Relaxed structures: Ca3Ag2Zn

One point defect at a time was put into Ca3Ag2Zn: Ag vacancy; H interstitial. The perfect cell has 24 atoms. Its lattice was held, and the atoms relaxed.

Ca3Ag2Zn (Cmmm), relaxed in r2SCAN:
{"group": "Cmmm", "cell": {"a": 5.178, "b": 15.563, "c": 3.695}, "sites": [["Ag", "4j", 0, 0.1661, 0.5], ["Ca", "2a", 0, 0, 0], ["Ca", "4i", 0, 0.3342, 0], ["Zn", "2c", 0, 0.5, 0.5]]}

Ca3Ag2Zn (started in Cmmm), relaxed in PBEsol:
{"group": "C2/m", "cell": {"a": 5.106, "b": 15.349, "c": 3.667, "beta": 90.04}, "sites": [["Ag", "4h", 0, 0.1661, 0.5], ["Ca", "2a", 0, 0, 0], ["Ca", "4g", 0, 0.3338, 0], ["Zn", "2d", 0, 0.5, 0.5]]}

Ca3Ag2Zn (Cmmm), relaxed in r2SCAN+D4:
{"group": "Cmmm", "cell": {"a": 5.16, "b": 15.52, "c": 3.672}, "sites": [["Ag", "4j", 0, 0.1661, 0.5], ["Ca", "2a", 0, 0, 0], ["Ca", "4i", 0, 0.3343, 0], ["Zn", "2c", 0, 0.5, 0.5]]}

A neutral Ag vacancy in Ca3Ag2Zn (Cmmm), 24-atom cell, relaxed in r2SCAN:
23
Lattice="-2.589 -7.7814 -3.6949 -2.589 7.7814 -3.6949 5.1788 0 -7.3903" pbc="T T T"
Ca 0.002 0 -14.776
Ca 2.591 -2.585 -11.082
Ca 0.001 -0.002 -11.089
Ag 2.595 -5.2 -9.274
Ag 0 -2.585 -9.237
Zn -2.603 -0.028 -9.246
Zn 2.604 -0.028 -9.229
Ag 2.609 5.219 -9.225
Ca 0.004 -5.202 -7.397
Ca -2.59 -2.585 -7.393
Ca 2.591 -2.579 -7.392
Ca 0 -0.002 -7.385
Ca -2.586 2.583 -7.385
Ca 2.586 2.579 -7.383
Ca -0.001 5.202 -7.388
Ag -0.019 -2.563 -5.556
Ag -2.589 -5.197 -5.542
Zn -2.589 0.003 -5.542
Zn 2.59 0.002 -5.543
Ag -0.005 2.582 -5.506
Ag -2.589 5.219 -5.542
Ca -0.001 0 -3.699
Ca -2.592 2.583 -3.699

A neutral Ag vacancy in Ca3Ag2Zn (Cmmm), 24-atom cell, relaxed in PBEsol:
23
Lattice="-2.5518 -7.6746 -3.6659 -2.5518 7.6746 -3.6659 5.1085 0 -7.3353" pbc="T T T"
Ca 0.005 0.001 -14.664
Ca 2.558 -2.556 -10.998
Ca 0.003 0.002 -11
Ca 2.552 2.553 -11.001
Ag 2.562 -5.127 -9.208
Ag 0.003 -2.548 -9.167
Zn -2.571 -0.038 -9.176
Zn 2.577 -0.038 -9.158
Ag 2.578 5.157 -9.152
Ca 0.009 -5.125 -7.337
Ca -2.551 -2.556 -7.336
Ca 2.556 -2.554 -7.332
Ca 0.003 0.002 -7.334
Ca 2.549 2.55 -7.331
Ca -2.545 2.553 -7.333
Ca 0.002 5.12 -7.336
Ag -2.551 -5.126 -5.499
Ag -0.02 -2.518 -5.516
Zn -2.551 0.005 -5.499
Zn 2.555 0 -5.501
Ag -0.004 2.547 -5.46
Ag -2.551 5.145 -5.499
Ca 0.001 0.001 -3.67

A neutral Ag vacancy in Ca3Ag2Zn (Cmmm), 24-atom cell, relaxed in r2SCAN+D4:
23
Lattice="-2.5802 -7.7601 -3.6715 -2.5802 7.7601 -3.6715 5.1603 0 -7.343" pbc="T T T"
Ca 0.001 0 -14.682
Ca 2.581 -2.576 -11.011
Ca 0 0.001 -11.016
Ca 2.572 2.574 -11.016
Ag 2.585 -5.184 -9.219
Ag 0 -2.58 -9.179
Zn -2.595 -0.027 -9.188
Zn 2.595 -0.027 -9.17
Ag 2.6 5.205 -9.166
Ca 0.009 -5.189 -7.347
Ca -2.581 -2.576 -7.346
Ca 2.582 -2.573 -7.342
Ca 0 0.001 -7.341
Ca -2.572 2.574 -7.341
Ca 2.571 2.571 -7.34
Ca -0.001 5.187 -7.344
Ag -2.58 -5.181 -5.507
Ag -0.02 -2.555 -5.52
Zn -2.58 0.002 -5.507
Zn 2.58 0.003 -5.507
Ag -0.005 2.576 -5.467
Ag -2.58 5.202 -5.507
Ca -0.001 0 -3.675

A neutral H interstitial in Ca3Ag2Zn (Cmmm), 24-atom cell, relaxed in r2SCAN:
25
Lattice="-2.589 -7.7814 -3.6949 -2.589 7.7814 -3.6949 5.1788 0 -7.3903" pbc="T T T"
Ca 2.573 -2.539 -11.1
Ca -0.07 0.035 -11.057
Ca 2.533 2.622 -11.092
Ag 2.519 -5.145 -9.233
Ag 0.07 -2.611 -9.247
H -1.429 -1.186 -9.238
Zn 2.525 0.01 -9.244
Zn -2.712 0.123 -9.229
Ag -0.08 2.622 -9.231
Ag 2.575 5.252 -9.22
Ca -0.057 -5.149 -7.382
Ca -2.613 -2.513 -7.435
Ca 2.575 -2.537 -7.361
Ca -0.073 0.028 -7.419
Ca 5.115 0.063 -7.38
Ca 2.524 2.601 -7.406
Ca -2.637 2.652 -7.374
Ca -0.022 5.268 -7.36
Ag -2.672 -5.109 -5.552
Ag -0.025 -2.528 -5.558
Zn -2.638 0.031 -5.563
Zn 2.518 0.056 -5.522
Ag -0.037 2.624 -5.547
Ag -2.618 5.275 -5.533
Ca -0.066 0.055 -3.702

A neutral H interstitial in Ca3Ag2Zn (Cmmm), 24-atom cell, relaxed in PBEsol:
25
Lattice="-2.5518 -7.6746 -3.6659 -2.5518 7.6746 -3.6659 5.1085 0 -7.3353" pbc="T T T"
Ca -0.07 0.038 -10.971
Ca 2.501 2.593 -11.007
Ag 2.476 -5.059 -9.162
Ag 0.074 -2.577 -9.18
H -1.378 -1.19 -9.167
Zn 2.496 0.004 -9.176
Zn -2.69 0.132 -9.154
Ag -0.08 2.594 -9.156
Ag 2.546 5.176 -9.149
Ca -2.574 -2.486 -7.376
Ca -0.075 0.026 -7.369
Ca 2.493 2.569 -7.356
Ca -0.055 -5.073 -7.326
Ca 2.545 -2.506 -7.305
Ca 5.042 0.063 -7.318
Ca -2.601 2.624 -7.313
Ca -0.017 5.193 -7.3
Ag -2.62 -5.056 -5.509
Ag -0.011 -2.494 -5.516
Zn -2.607 0.036 -5.52
Zn 2.47 0.057 -5.482
Ag -0.034 2.582 -5.51
Ag -2.582 5.209 -5.488
Ca -2.566 -2.51 -3.687
Ca -0.069 0.054 -3.676

A neutral H interstitial in Ca3Ag2Zn (Cmmm), 24-atom cell, relaxed in r2SCAN+D4:
25
Lattice="-2.5802 -7.7601 -3.6715 -2.5802 7.7601 -3.6715 5.1603 0 -7.343" pbc="T T T"
Ca 2.566 -2.53 -11.03
Ca -0.07 0.036 -10.989
Ca 2.523 2.613 -11.021
Ag 2.508 -5.129 -9.174
Ag 0.07 -2.606 -9.19
H -1.423 -1.182 -9.18
Zn 2.515 0.011 -9.185
Zn -2.707 0.124 -9.169
Ag -0.08 2.615 -9.172
Ag 2.567 5.237 -9.161
Ca -2.604 -2.506 -7.386
Ca -0.072 0.029 -7.37
Ca 2.514 2.592 -7.359
Ca -0.058 -5.137 -7.335
Ca 2.568 -2.528 -7.315
Ca 5.095 0.063 -7.331
Ca -2.629 2.644 -7.327
Ca -0.022 5.254 -7.315
Ag -2.662 -5.097 -5.517
Ag -0.023 -2.521 -5.524
Zn -2.63 0.03 -5.53
Zn 2.507 0.056 -5.486
Ag -0.038 2.618 -5.512
Ag -2.607 5.26 -5.497
Ca -0.067 0.055 -3.68
